Relaxed structures: LaSbO4

In LaSbO4, every La atom was replaced by Sc, Y, Lu or Bi. Each began in the structure of LaSbO4, and the atoms and the lattice relaxed within its symmetry.

LaSbO4 (I41/a), relaxed in SG4 (VASP):
{"group": "I4_1/a", "origin": 2, "cell": {"a": 5.402, "c": 11.575}, "sites": [["La", "4b", 0, 0.25, 0.625], ["O", "16f", 0.1715, 0.0045, 0.2127], ["Sb", "4a", 0, 0.25, 0.125]]}

LaSbO4 (I41/a), relaxed in r2SCAN+D3(BJ) (our DFT code):
{"group": "I4_1/a", "origin": 2, "cell": {"a": 5.41, "c": 11.665}, "sites": [["La", "4b", 0, 0.25, 0.625], ["O", "16f", 0.1658, 0.0044, 0.2108], ["Sb", "4a", 0, 0.25, 0.125]]}

LaSbO4 (I41/a), relaxed in HISS (our DFT code):
{"group": "I4_1/a", "origin": 2, "cell": {"a": 5.396, "c": 11.656}, "sites": [["La", "4b", 0, 0.25, 0.625], ["O", "16f", 0.1621, 0.005, 0.2095], ["Sb", "4a", 0, 0.25, 0.125]]}

ScSbO4 (I41/a), unstable to distortion according to a learned potential, relaxed in PBEsol (our DFT code):
{"group": "I4_1/a", "origin": 2, "cell": {"a": 5.003, "c": 10.584}, "sites": [["O", "16f", 0.2052, 0.4906, 0.7826], ["Sb", "4a", 0, 0.25, 0.125], ["Sc", "4b", 0, 0.25, 0.625]]}

ScSbO4 (I41/a), unstable to distortion according to a learned potential, relaxed in r2SCAN (our DFT code):
{"group": "I4_1/a", "origin": 2, "cell": {"a": 5.012, "c": 10.662}, "sites": [["O", "16f", 0.201, 0.4902, 0.7848], ["Sb", "4a", 0, 0.25, 0.125], ["Sc", "4b", 0, 0.25, 0.625]]}

ScSbO4 (I41/a), unstable to distortion according to a learned potential, relaxed in r2SCAN+D3(BJ) (our DFT code):
{"group": "I4_1/a", "origin": 2, "cell": {"a": 4.999, "c": 10.605}, "sites": [["O", "16f", 0.2016, 0.4906, 0.7841], ["Sb", "4a", 0, 0.25, 0.125], ["Sc", "4b", 0, 0.25, 0.625]]}

ScSbO4 (I41/a), unstable to distortion according to a learned potential, relaxed in HISS (our DFT code):
{"group": "I4_1/a", "origin": 2, "cell": {"a": 4.983, "c": 10.599}, "sites": [["O", "16f", 0.1967, 0.4912, 0.7855], ["Sb", "4a", 0, 0.25, 0.125], ["Sc", "4b", 0, 0.25, 0.625]]}

YSbO4 (I41/a), unstable to distortion according to a learned potential, relaxed in PBEsol (our DFT code):
{"group": "I4_1/a", "origin": 2, "cell": {"a": 5.196, "c": 11.021}, "sites": [["O", "16f", 0.1853, 0.4971, 0.7845], ["Sb", "4a", 0, 0.25, 0.125], ["Y", "4b", 0, 0.25, 0.625]]}

YSbO4 (I41/a), unstable to distortion according to a learned potential, relaxed in r2SCAN (our DFT code):
{"group": "I4_1/a", "origin": 2, "cell": {"a": 5.213, "c": 11.11}, "sites": [["O", "16f", 0.1805, 0.4966, 0.7864], ["Sb", "4a", 0, 0.25, 0.125], ["Y", "4b", 0, 0.25, 0.625]]}

YSbO4 (I41/a), unstable to distortion according to a learned potential, relaxed in r2SCAN+D3(BJ) (our DFT code):
{"group": "I4_1/a", "origin": 2, "cell": {"a": 5.198, "c": 11.058}, "sites": [["O", "16f", 0.1816, 0.4971, 0.7859], ["Sb", "4a", 0, 0.25, 0.125], ["Y", "4b", 0, 0.25, 0.625]]}

YSbO4 (I41/a), unstable to distortion according to a learned potential, relaxed in HISS (our DFT code):
{"group": "I4_1/a", "origin": 2, "cell": {"a": 5.182, "c": 11.042}, "sites": [["O", "16f", 0.1778, 0.4979, 0.787], ["Sb", "4a", 0, 0.25, 0.125], ["Y", "4b", 0, 0.25, 0.625]]}

LuSbO4 (I41/a), unstable to distortion according to a learned potential, relaxed in HISS (our DFT code):
{"group": "I4_1/a", "origin": 2, "cell": {"a": 5.13, "c": 10.914}, "sites": [["Lu", "4b", 0, 0.25, 0.625], ["O", "16f", 0.1819, 0.4958, 0.7864], ["Sb", "4a", 0, 0.25, 0.125]]}

BiSbO4 (I41/a), unstable to distortion according to a learned potential, relaxed in SG4 (VASP):
{"group": "I4_1/a", "origin": 2, "cell": {"a": 5.333, "c": 11.365}, "sites": [["Bi", "4b", 0, 0.25, 0.625], ["O", "16f", 0.1828, 0.0058, 0.2148], ["Sb", "4a", 0, 0.25, 0.125]]}

BiSbO4 (I41/a), unstable to distortion according to a learned potential, relaxed in r2SCAN+D3(BJ) (our DFT code):
{"group": "I4_1/a", "origin": 2, "cell": {"a": 5.32, "c": 11.429}, "sites": [["Bi", "4b", 0, 0.25, 0.625], ["O", "16f", 0.1768, 0.0038, 0.2126], ["Sb", "4a", 0, 0.25, 0.125]]}

BiSbO4 (I41/a), unstable to distortion according to a learned potential, relaxed in HISS (our DFT code):
{"group": "I4_1/a", "origin": 2, "cell": {"a": 5.299, "c": 11.404}, "sites": [["Bi", "4b", 0, 0.25, 0.625], ["O", "16f", 0.1726, 0.0036, 0.2112], ["Sb", "4a", 0, 0.25, 0.125]]}

LuSbO4 (I41/a), held on the lattice of LaSbO4, relaxed in HSE06 (our DFT code):
{"group": "I4_1/a", "origin": 2, "cell": {"a": 5.413, "c": 11.713}, "sites": [["Lu", "4b", 0, 0.25, 0.625], ["O", "16f", 0.173, 0.4923, 0.7953], ["Sb", "4a", 0, 0.25, 0.125]]}

LuSbO4 (I41/a), held on the lattice of LaSbO4, relaxed in PBEsol (our DFT code):
{"group": "I4_1/a", "origin": 2, "cell": {"a": 5.401, "c": 11.6}, "sites": [["Lu", "4b", 0, 0.25, 0.625], ["O", "16f", 0.1779, 0.4903, 0.793], ["Sb", "4a", 0, 0.25, 0.125]]}

LuSbO4 (I41/a), held on the lattice of LaSbO4, relaxed in r2SCAN (our DFT code):
{"group": "I4_1/a", "origin": 2, "cell": {"a": 5.426, "c": 11.721}, "sites": [["Lu", "4b", 0, 0.25, 0.625], ["O", "16f", 0.1746, 0.4908, 0.7951], ["Sb", "4a", 0, 0.25, 0.125]]}

LuSbO4 (I41/a), held on the lattice of LaSbO4, relaxed in r2SCAN+D3(BJ) (our DFT code):
{"group": "I4_1/a", "origin": 2, "cell": {"a": 5.41, "c": 11.666}, "sites": [["Lu", "4b", 0, 0.25, 0.625], ["O", "16f", 0.1747, 0.4908, 0.7945], ["Sb", "4a", 0, 0.25, 0.125]]}

LuSbO4 (I41/a), held on the lattice of LaSbO4, relaxed in HISS (our DFT code):
{"group": "I4_1/a", "origin": 2, "cell": {"a": 5.396, "c": 11.656}, "sites": [["Lu", "4b", 0, 0.25, 0.625], ["O", "16f", 0.1704, 0.4938, 0.7952], ["Sb", "4a", 0, 0.25, 0.125]]}
